Relaxed structures: Hg3Zn5S3Se5

In Hg3Zn5S3Se5, one Hg atom in 9 (next to 4 S) was replaced by Ga or Ag. All runs used one cell of 48 atoms, in which the atoms and the lattice relaxed.

Hg3Zn5S3Se5 (P3m1), relaxed in r2SCAN:
{"group": "P3m1", "cell": {"a": 4.052, "c": 26.879}, "sites": [["Hg", "1a", 0, 0, 0.1292], ["Hg", "1a", 0, 0, 0.3803], ["Hg", "1a", 0, 0, 0.6233], ["S", "1a", 0, 0, 0.4749], ["S", "1c", "2/3", "1/3", 0.3428], ["S", "1c", "2/3", "1/3", 0.586], ["Se", "1a", 0, 0, 0.2268], ["Se", "1a", 0, 0, 0.7216], ["Se", "1a", 0, 0, 0.964], ["Se", "1c", "2/3", "1/3", 0.0846], ["Se", "1c", "2/3", "1/3", 0.8426], ["Zn", "1a", 0, 0, 0.8729], ["Zn", "1c", "2/3", "1/3", 0.2563], ["Zn", "1c", "2/3", "1/3", 0.4994], ["Zn", "1c", "2/3", "1/3", 0.7514], ["Zn", "1c", "2/3", "1/3", 0.9939]]}

Hg3Zn5S3Se5 (P3m1), relaxed in PBEsol:
{"group": "P3m1", "cell": {"a": 4.027, "c": 26.671}, "sites": [["Hg", "1a", 0, 0, 0.3773], ["Hg", "1a", 0, 0, 0.6196], ["Hg", "1a", 0, 0, 0.8705], ["S", "1a", 0, 0, 0.5251], ["S", "1b", "1/3", "2/3", 0.4139], ["S", "1b", "1/3", "2/3", 0.6566], ["Se", "1a", 0, 0, 0.0358], ["Se", "1a", 0, 0, 0.2788], ["Se", "1a", 0, 0, 0.773], ["Se", "1b", "1/3", "2/3", 0.1575], ["Se", "1b", "1/3", "2/3", 0.9149], ["Zn", "1a", 0, 0, 0.1274], ["Zn", "1b", "1/3", "2/3", 0.0062], ["Zn", "1b", "1/3", "2/3", 0.2491], ["Zn", "1b", "1/3", "2/3", 0.5008], ["Zn", "1b", "1/3", "2/3", 0.7433]]}

Hg3Zn5S3Se5 (P3m1), relaxed in r2SCAN+rVV10:
{"group": "P3m1", "cell": {"a": 4.028, "c": 26.784}, "sites": [["Hg", "1a", 0, 0, 0.3765], ["Hg", "1a", 0, 0, 0.6194], ["Hg", "1a", 0, 0, 0.8706], ["S", "1a", 0, 0, 0.5251], ["S", "1c", "2/3", "1/3", 0.4141], ["S", "1c", "2/3", "1/3", 0.6573], ["Se", "1a", 0, 0, 0.0361], ["Se", "1a", 0, 0, 0.2785], ["Se", "1a", 0, 0, 0.7733], ["Se", "1c", "2/3", "1/3", 0.1575], ["Se", "1c", "2/3", "1/3", 0.9155], ["Zn", "1a", 0, 0, 0.1271], ["Zn", "1c", "2/3", "1/3", 0.0062], ["Zn", "1c", "2/3", "1/3", 0.2486], ["Zn", "1c", "2/3", "1/3", 0.5007], ["Zn", "1c", "2/3", "1/3", 0.7437]]}

Ga substituting for Hg (next to 4 S) in Hg3Zn5S3Se5 (P3m1), 1 in 9, relaxed in r2SCAN:
{"group": "P31m", "cell": {"a": 7.023, "c": 26.774}, "sites": [["Ga", "1a", 0, 0, 0.6222], ["Hg", "1a", 0, 0, 0.3748], ["Hg", "1a", 0, 0, 0.8806], ["Hg", "2b", "1/3", "2/3", 0.3794], ["Hg", "2b", "1/3", "2/3", 0.6204], ["Hg", "2b", "1/3", "2/3", 0.8653], ["S", "1a", 0, 0, 0.5347], ["S", "2b", "1/3", "2/3", 0.5251], ["S", "3c", 0, 0.672, 0.416], ["S", "3c", 0, 0.6962, 0.6538], ["Se", "1a", 0, 0, 0.0344], ["Se", "1a", 0, 0, 0.2773], ["Se", "1a", 0, 0, 0.778], ["Se", "2b", "1/3", "2/3", 0.0358], ["Se", "2b", "1/3", "2/3", 0.2798], ["Se", "2b", "1/3", "2/3", 0.7673], ["Se", "3c", 0, 0.6536, 0.914], ["Se", "3c", 0, 0.6669, 0.1573], ["Zn", "1a", 0, 0, 0.1265], ["Zn", "2b", "1/3", "2/3", 0.1274], ["Zn", "3c", 0, 0.6642, 0.2491], ["Zn", "3c", 0, 0.6642, 0.5022], ["Zn", "3c", 0, 0.6643, 0.0056], ["Zn", "3c", 0, 0.6807, 0.7422]]}

Ga substituting for Hg (next to 4 S) in Hg3Zn5S3Se5 (P3m1), 1 in 9, relaxed in PBEsol:
{"group": "P31m", "cell": {"a": 6.979, "c": 26.559}, "sites": [["Ga", "1a", 0, 0, 0.6218], ["Hg", "1a", 0, 0, 0.3758], ["Hg", "1a", 0, 0, 0.8795], ["Hg", "2b", "1/3", "2/3", 0.3796], ["Hg", "2b", "1/3", "2/3", 0.6203], ["Hg", "2b", "1/3", "2/3", 0.8655], ["S", "1a", 0, 0, 0.5336], ["S", "2b", "1/3", "2/3", 0.5251], ["S", "3c", 0, 0.6711, 0.4157], ["S", "3c", 0, 0.693, 0.6534], ["Se", "1a", 0, 0, 0.0343], ["Se", "1a", 0, 0, 0.278], ["Se", "1a", 0, 0, 0.7777], ["Se", "2b", "1/3", "2/3", 0.0357], ["Se", "2b", "1/3", "2/3", 0.2802], ["Se", "2b", "1/3", "2/3", 0.7675], ["Se", "3c", 0, 0.6544, 0.9137], ["Se", "3c", 0, 0.6669, 0.1575], ["Zn", "1a", 0, 0, 0.1267], ["Zn", "2b", "1/3", "2/3", 0.1276], ["Zn", "3c", 0, 0.6645, 0.0056], ["Zn", "3c", 0, 0.6646, 0.2496], ["Zn", "3c", 0, 0.6649, 0.5024], ["Zn", "3c", 0, 0.6796, 0.7421]]}

Ga substituting for Hg (next to 4 S) in Hg3Zn5S3Se5 (P3m1), 1 in 9, relaxed in r2SCAN+rVV10:
{"group": "P31m", "cell": {"a": 6.981, "c": 26.673}, "sites": [["Ga", "1a", 0, 0, 0.622], ["Hg", "1a", 0, 0, 0.3743], ["Hg", "1a", 0, 0, 0.8814], ["Hg", "2b", "1/3", "2/3", 0.3793], ["Hg", "2b", "1/3", "2/3", 0.6203], ["Hg", "2b", "1/3", "2/3", 0.8645], ["S", "1a", 0, 0, 0.5345], ["S", "2b", "1/3", "2/3", 0.525], ["S", "3c", 0, 0.6725, 0.4161], ["S", "3c", 0, 0.6959, 0.6539], ["Se", "1a", 0, 0, 0.0343], ["Se", "1a", 0, 0, 0.2771], ["Se", "1a", 0, 0, 0.7788], ["Se", "2b", "1/3", "2/3", 0.0359], ["Se", "2b", "1/3", "2/3", 0.28], ["Se", "2b", "1/3", "2/3", 0.767], ["Se", "3c", 0, 0.652, 0.9141], ["Se", "3c", 0, 0.6669, 0.1574], ["Zn", "1a", 0, 0, 0.1264], ["Zn", "2b", "1/3", "2/3", 0.1274], ["Zn", "3c", 0, 0.6638, 0.2491], ["Zn", "3c", 0, 0.664, 0.0056], ["Zn", "3c", 0, 0.6649, 0.5024], ["Zn", "3c", 0, 0.6817, 0.7422]]}

Ag substituting for Hg (next to 4 S) in Hg3Zn5S3Se5 (P3m1), 1 in 9, spin-polarized, relaxed in r2SCAN:
{"group": "P31m", "cell": {"a": 6.991, "c": 26.911}, "sites": [["Ag", "1a", 0, 0, 0.6197], ["Hg", "1a", 0, 0, 0.3786], ["Hg", "1a", 0, 0, 0.8682], ["Hg", "2b", "1/3", "2/3", 0.3772], ["Hg", "2b", "1/3", "2/3", 0.62], ["Hg", "2b", "1/3", "2/3", 0.8695], ["S", "1a", 0, 0, 0.5259], ["S", "2b", "1/3", "2/3", 0.5256], ["S", "3c", 0, 0.6654, 0.4145], ["S", "3c", 0, 0.6719, 0.6562], ["Se", "1a", 0, 0, 0.0361], ["Se", "1a", 0, 0, 0.2793], ["Se", "1a", 0, 0, 0.7721], ["Se", "2b", "1/3", "2/3", 0.036], ["Se", "2b", "1/3", "2/3", 0.2786], ["Se", "2b", "1/3", "2/3", 0.7729], ["Se", "3c", 0, 0.6667, 0.1576], ["Se", "3c", 0, 0.668, 0.9153], ["Zn", "1a", 0, 0, 0.1277], ["Zn", "2b", "1/3", "2/3", 0.1277], ["Zn", "3c", 0, 0.665, 0.7412], ["Zn", "3c", 0, 0.6668, 0.0065], ["Zn", "3c", 0, 0.6675, 0.2493], ["Zn", "3c", 0, 0.6723, 0.5017]]}

Ag substituting for Hg (next to 4 S) in Hg3Zn5S3Se5 (P3m1), 1 in 9, spin-polarized, relaxed in PBEsol:
{"group": "P31m", "cell": {"a": 6.947, "c": 26.673}, "sites": [["Ag", "1a", 0, 0, 0.3805], ["Hg", "1a", 0, 0, 0.1319], ["Hg", "1a", 0, 0, 0.621], ["Hg", "2b", "1/3", "2/3", 0.1308], ["Hg", "2b", "1/3", "2/3", 0.3794], ["Hg", "2b", "1/3", "2/3", 0.6219], ["S", "1a", 0, 0, 0.4736], ["S", "2b", "1/3", "2/3", 0.4742], ["S", "3c", 0, 0.3258, 0.3447], ["S", "3c", 0, 0.3343, 0.5854], ["Se", "1a", 0, 0, 0.2283], ["Se", "1a", 0, 0, 0.7202], ["Se", "1a", 0, 0, 0.9641], ["Se", "2b", "1/3", "2/3", 0.2276], ["Se", "2b", "1/3", "2/3", 0.7208], ["Se", "2b", "1/3", "2/3", 0.9642], ["Se", "3c", 0, 0.3322, 0.0854], ["Se", "3c", 0, 0.3333, 0.8423], ["Zn", "1a", 0, 0, 0.8722], ["Zn", "2b", "1/3", "2/3", 0.8722], ["Zn", "3c", 0, 0.3282, 0.4978], ["Zn", "3c", 0, 0.3327, 0.7502], ["Zn", "3c", 0, 0.3332, 0.9938], ["Zn", "3c", 0, 0.3347, 0.2593]]}

Ag substituting for Hg (next to 4 S) in Hg3Zn5S3Se5 (P3m1), 1 in 9, spin-polarized, relaxed in r2SCAN+rVV10:
{"group": "P31m", "cell": {"a": 6.95, "c": 26.814}, "sites": [["Ag", "1a", 0, 0, 0.3809], ["Hg", "1a", 0, 0, 0.132], ["Hg", "1a", 0, 0, 0.6214], ["Hg", "2b", "1/3", "2/3", 0.1307], ["Hg", "2b", "1/3", "2/3", 0.3801], ["Hg", "2b", "1/3", "2/3", 0.6231], ["S", "1a", 0, 0, 0.4742], ["S", "2b", "1/3", "2/3", 0.4744], ["S", "3c", 0, 0.3274, 0.3438], ["S", "3c", 0, 0.3349, 0.5854], ["Se", "1a", 0, 0, 0.2279], ["Se", "1a", 0, 0, 0.7205], ["Se", "1a", 0, 0, 0.9638], ["Se", "2b", "1/3", "2/3", 0.2271], ["Se", "2b", "1/3", "2/3", 0.7214], ["Se", "2b", "1/3", "2/3", 0.9638], ["Se", "3c", 0, 0.332, 0.0846], ["Se", "3c", 0, 0.3332, 0.8423], ["Zn", "1a", 0, 0, 0.8723], ["Zn", "2b", "1/3", "2/3", 0.8723], ["Zn", "3c", 0, 0.3282, 0.4981], ["Zn", "3c", 0, 0.3323, 0.7507], ["Zn", "3c", 0, 0.3332, 0.9935], ["Zn", "3c", 0, 0.335, 0.2588]]}
